Relaxed structures: Co9S8

In Co9S8, one Co atom in 18 (6-fold site) was replaced by Mn, Ni or Ga. All runs used one cell of 34 atoms, in which the atoms and the lattice relaxed.

Mn substituting for Co (6-fold site) in Co9S8 (Fm-3m), 1 in 18, relaxed in r2SCAN (VASP):
{"group": "P4/mmm", "cell": {"a": 6.864, "c": 9.7}, "sites": [["Co", "1c", 0.5, 0.5, 0], ["Co", "8s", 0, 0.2527, 0.1266], ["Co", "8t", 0.249, 0.5, 0.3744], ["Mn", "1b", 0, 0, 0.5], ["S", "2g", 0, 0, 0.2655], ["S", "2h", 0.5, 0.5, 0.2377], ["S", "4i", 0, 0.5, 0.2523], ["S", "4j", 0.2618, 0.2618, 0], ["S", "4k", 0.2347, 0.2347, 0.5]]}

Mn substituting for Co (6-fold site) in Co9S8 (Fm-3m), 1 in 18, relaxed in PBEsol (VASP):
{"group": "P4/mmm", "cell": {"a": 6.81, "c": 9.623}, "sites": [["Co", "1c", 0.5, 0.5, 0], ["Co", "8s", 0, 0.2529, 0.1266], ["Co", "8t", 0.2491, 0.5, 0.3744], ["Mn", "1b", 0, 0, 0.5], ["S", "2g", 0, 0, 0.2668], ["S", "2h", 0.5, 0.5, 0.2363], ["S", "4i", 0, 0.5, 0.2526], ["S", "4j", 0.2632, 0.2632, 0], ["S", "4k", 0.2333, 0.2333, 0.5]]}

Ni substituting for Co (6-fold site) in Co9S8 (Fm-3m), 1 in 18, relaxed in r2SCAN (VASP):
{"group": "P4/mmm", "cell": {"a": 6.897, "c": 9.749}, "sites": [["Co", "1c", 0.5, 0.5, 0], ["Co", "8s", 0, 0.2533, 0.1259], ["Co", "8t", 0.2467, 0.5, 0.3728], ["Ni", "1b", 0, 0, 0.5], ["S", "2g", 0, 0, 0.2569], ["S", "2h", 0.5, 0.5, 0.2389], ["S", "4i", 0, 0.5, 0.2491], ["S", "4j", 0.2609, 0.2609, 0], ["S", "4k", 0.2426, 0.2426, 0.5]]}

Ni substituting for Co (6-fold site) in Co9S8 (Fm-3m), 1 in 18, relaxed in PBEsol (VASP):
{"group": "P4/mmm", "cell": {"a": 6.845, "c": 9.675}, "sites": [["Co", "1c", 0.5, 0.5, 0], ["Co", "8s", 0, 0.2532, 0.1259], ["Co", "8t", 0.2468, 0.5, 0.3728], ["Ni", "1b", 0, 0, 0.5], ["S", "2g", 0, 0, 0.2584], ["S", "2h", 0.5, 0.5, 0.2374], ["S", "4i", 0, 0.5, 0.249], ["S", "4j", 0.2624, 0.2624, 0], ["S", "4k", 0.2412, 0.2412, 0.5]]}

Ga substituting for Co (6-fold site) in Co9S8 (Fm-3m), 1 in 18, relaxed in r2SCAN (VASP):
{"group": "P4/mmm", "cell": {"a": 6.965, "c": 9.839}, "sites": [["Co", "1c", 0.5, 0.5, 0], ["Co", "8s", 0, 0.2549, 0.1244], ["Co", "8t", 0.2477, 0.5, 0.3705], ["Ga", "1b", 0, 0, 0.5], ["S", "2g", 0, 0, 0.2485], ["S", "2h", 0.5, 0.5, 0.2384], ["S", "4i", 0, 0.5, 0.2493], ["S", "4j", 0.2603, 0.2603, 0], ["S", "4k", 0.2507, 0.2507, 0.5]]}

Ga substituting for Co (6-fold site) in Co9S8 (Fm-3m), 1 in 18, relaxed in PBEsol (VASP):
{"group": "P4/mmm", "cell": {"a": 6.921, "c": 9.767}, "sites": [["Co", "1c", 0.5, 0.5, 0], ["Co", "8s", 0, 0.2549, 0.1243], ["Co", "8t", 0.248, 0.5, 0.3704], ["Ga", "1b", 0, 0, 0.5], ["S", "2g", 0, 0, 0.2489], ["S", "2h", 0.5, 0.5, 0.2367], ["S", "4i", 0, 0.5, 0.2492], ["S", "4j", 0.2617, 0.2617, 0], ["S", "4k", 0.2504, 0.2504, 0.5]]}
